NaNi2In2 (C2/m)

NaNi2In2 was derived from SrNi2In2 (C2/m) by replacing Sr by Na.

Structure relaxed by PBEsol in our DFT code. Relaxed separately: the hybrid HSE06 (our DFT code) and the machine-learned potential PET-OMat-S.

Computing times, on virtual CPUs of a shared AMD EPYC server
Method | k-points | One run
PBEsol (our DFT code) | 9×9×7 | 44 s on 1 CPU
r2SCAN (our DFT code) | 9×9×7 | 46 s on 1 CPU
TASK (VASP) | 9×9×7 | not given
HSE06 (our DFT code) | 7×7×6 | 46 s on 4 CPUs
PET-OMat-S | n/a | under 1 s on 1 CPU
One run is the wall time to compute the 5-atom cell from scratch, at fixed geometry with those k-points, plus any analysis of its bands, orbitals and charges, which differs between methods.

The properties listed below are for a state with no moment on Ni. HSE06 tends to make a metal's bands too wide and its moments too large, so a GGA is often nearer to measurement. The density of states is a broadened average over interpolated bands, and can be 20% or more from the value at the Fermi level itself.

data_NaNi2In2
_symmetry_space_group_name_H-M 'C2/m'
_symmetry_Int_Tables_number 12
_cell_length_a 10.578
_cell_length_b 3.9
_cell_length_c 4.836
_cell_angle_alpha 90
_cell_angle_beta 102.33
_cell_angle_gamma 90
loop_
_atom_site_label
_atom_site_fract_x
_atom_site_fract_y
_atom_site_fract_z
Ni1 0.737 0 0.121
Na1 0 0 0
In1 0.356 0 0.4255

At 0 K, PBEsol finds no imaginary vibration at the zone centre. In PBEsol it is unstable against its elements.

Property | PBEsol | HSE06 | PET-OMat-S
Formation energy (eV/atom) | 0.029 | 0.008 | −0.002
Volume per atom (Å³) | 19.49 | 19.93 | 20.34
Bulk modulus (GPa) | 60 | 56 | 51
Density of states at E_F (states/eV per atom) | 0.57 | 0.40 | n/a
Shear modulus (GPa) | 22 | 20 | 18
Debye temperature from elasticity (K) | 231 | 224 | 212
Highest phonon at Γ (cm⁻¹) | 283 | 254 | 257

It has no band gap in PBEsol. It has none in HSE06 either.